Relaxed structures: Fe3O4

In Fe3O4, one Fe atom in 12 (6-fold site) was replaced by Cr or Mn. All runs used one cell of 28 atoms, in which the atoms and the lattice relaxed.

Cr substituting for Fe (6-fold site) in Fe3O4 (Fd-3m), 1 in 12, spin-polarized, relaxed in PBEsol (VASP):
{"group": "P2/m", "cell": {"a": 5.878, "b": 5.808, "c": 8.258, "beta": 90.59}, "sites": [["Cr", "1f", 0, 0.5, 0.5], ["Fe", "1a", 0, 0, 0], ["Fe", "1d", 0.5, 0, 0], ["Fe", "1h", 0.5, 0.5, 0.5], ["Fe", "2m", 0.2392, 0, 0.6258], ["Fe", "2n", 0.2484, 0.5, 0.8706], ["Fe", "4o", 0.2565, 0.2474, 0.2464], ["O", "2m", 0.0134, 0, 0.2451], ["O", "2m", 0.496, 0, 0.2492], ["O", "2n", 0.0136, 0.5, 0.2627], ["O", "2n", 0.493, 0.5, 0.2545], ["O", "4o", 0.2424, 0.2668, 0.4948], ["O", "4o", 0.2492, 0.2418, 0.003]]}

Mn substituting for Fe (6-fold site) in Fe3O4 (Fd-3m), 1 in 12, spin-polarized, relaxed in PBEsol (VASP):
28
Lattice="0.0127 4.1396 -4.1415 -0.0002 4.112 4.1139 8.2309 0.0124 -0.0129" pbc="T T T"
O 1.029 3.129 -3.111
O 5.133 3.1 -3.083
Fe 7.197 3.121 -3.103
Fe 0.993 5.14 -3.094
O 7.219 5.155 -3.145
Fe 6.132 6.209 -2.078
Fe 2.048 2.037 -2.02
O 5.17 1.104 -1.087
Fe 5.168 3.116 -1.072
O 7.174 3.08 -1.068
O 1.076 5.209 -1.077
O 0.979 0.986 -0.965
Fe 7.19 1.051 -1.033
O 5.086 5.133 -1.003
Fe 3.081 5.171 -1.04
Fe 0.994 7.225 -1.008
O 7.219 7.274 -1.024
O 3.115 3.134 -0.904
Fe 4.102 0.053 -0.032
Fe 0.03 4.132 -0.002
Mn 3.075 3.101 1.031
O 4.995 3.147 0.983
O 3.115 5.033 0.998
Fe 5.169 5.201 1.014
O 3.034 1.169 1.064
O 1.155 3.055 1.079
O 7.174 5.198 1.052
O 3.034 3.068 2.966
